Monoclinic Lu2B2O4SeS from first principles

Lu2B2O4SeS was derived from YBO2Se (Cmc21) by replacing 50% of the Se by S in an ordered pattern, then replacing Y by Lu.

How was it computed?
We optimised the atoms and lattice with plane-wave r2SCAN in our DFT code, keeping the symmetry. We then ran the hybrid HSE06 (VASP) on the result. For comparison we relaxed it with PBEsol (our DFT code).

Computing times, on virtual CPUs of a shared AMD EPYC server
Method | k-points | One run
r2SCAN (our DFT code) | 5×5×6 | 1.7 min on 1 CPU
PBEsol (our DFT code) | 5×5×6 | 82 s on 1 CPU
r2SCAN+D3(BJ) (our DFT code) | 5×5×6 | 68 s on 1 CPU
DD-PBE0+SOC (our DFT code) | 3×3×4 | 4 min on 4 CPUs
HSE06 (VASP) | 3×3×4 | not given
HSE06+BSE (VASP) | 5×5×7 | not given
One run is the wall time to compute the 10-atom cell from scratch, at fixed geometry with those k-points, plus any analysis of its bands, orbitals and charges, which differs between methods. One run of DD-PBE0+SOC (our DFT code) leaves out the run for its permittivity. The time of a method with +BSE in its name includes its semilocal bands and screening, but not the run whose gap it borrows.

The formation energy's elemental references include the S8 molecule.

Where are the atoms?
The crystal is monoclinic (Cm). Its primitive cell in POSCAR format:
Lu2B2O4SeS
1.0
2.6949 -8.0734 0.0091
2.6949 8.0734 -0.0091
0 -0.0045 4.117
B O S Se Lu
2 4 1 1 2
Direct
0.9581 0.0419 0.0896
0.0407 0.9593 0.5886
0.9668 0.0332 0.4241
0.0326 0.9674 0.9236
0.8812 0.1188 0.9836
0.1182 0.8818 0.4826
0.6943 0.3057 0.9901
0.3111 0.6889 0.4878
0.8159 0.1841 0.5036
0.1812 0.8188 0.9989

What is known of its stability?
At 0 K, r2SCAN finds no imaginary vibration at the zone centre.

What does the calculation predict?
Property | r2SCAN | HSE06 | PBEsol
Band gap (eV) | 3.03 | 3.65 | 2.52
Formation energy (eV/atom) | −2.687 | n/a | −2.478
Volume per atom (Å³) | 17.91 | n/a | 17.69
Mean static permittivity | 9.9 | n/a | 10.6
Bulk modulus (GPa) | n/a | n/a | 61
Harmonic-mean electron mass (m_e) | 0.959 | n/a | 0.974

In r2SCAN the gap is indirect; the valence edge is mainly Se p and S p; the conduction edge is mainly Lu d.